Y2CoRu3P4 (C222)

This crystal was derived from YCo2P2 (I4/mmm) by replacing 75% of the Co by Ru in an ordered pattern.

How was it computed?
r2SCAN: meta-GGA DFT, gave the structure
HSE06: hybrid DFT, relaxed for itself
PBEsol: plane-wave DFT, relaxed for itself
PET-OMat-S: machine-learned potential, relaxed for itself

Computing times, on virtual CPUs of a shared AMD EPYC server
Method | k-points | One run
r2SCAN | 7×6×7 | 1.7 min on 1 CPU
PBEsol | 7×6×7 | 63 s on 1 CPU
HSE06 | 7×6×7 | 80 s on 8 CPUs
PET-OMat-S | n/a | under 1 s on 1 CPU
One run is the wall time to compute the 10-atom cell from scratch, at fixed geometry with those k-points, plus any analysis of its bands, orbitals and charges, which differs between methods.

The properties listed below are for a state with no moment on Co. The formation energy's elemental references include orthorhombic P. HSE06 tends to make a metal's bands too wide and its moments too large, so a GGA is often nearer to measurement. The density of states is a broadened average over interpolated bands, and can be 20% or more from the value at the Fermi level itself.

Where are the atoms?
The crystal is orthorhombic, C222 (No. 21), with a = 5.600 Å, b = 9.609 Å, c = 5.598 Å. Its sites are P 8l (0.254, 0.126, 0.254); Ru 2b (0, 1/2, 0), 2d (0, 0, 1/2), 2a (0, 0, 0); Co 2c (0, 1/2, 1/2); Y 4k (1/4, 1/4, 0.750).

What does the calculation predict?
Property | r2SCAN | HSE06 | PBEsol | PET-OMat-S
Formation energy (eV/atom) | −1.080 | −1.149 | −1.095 | −1.013
Volume per atom (Å³) | 15.06 | 14.84 | 14.77 | 15.23
Bulk modulus (GPa) | n/a | n/a | 178 | 155
Density of states within 0.4 eV of E_F (states/eV per atom) | 0.47 | 0.27 | 0.50 | n/a
Shear modulus (GPa) | n/a | n/a | 104 | 88
Debye temperature from elasticity (K) | n/a | n/a | 503 | 466

It has no band gap in r2SCAN. It has none in HSE06 either.

What is known of its stability?
At 0 K, r2SCAN finds no imaginary vibration at the zone centre. Its r2SCAN energy of mixing from YCo2P2 and YRu2P2 in the I4/mmm structure is +40 meV/atom.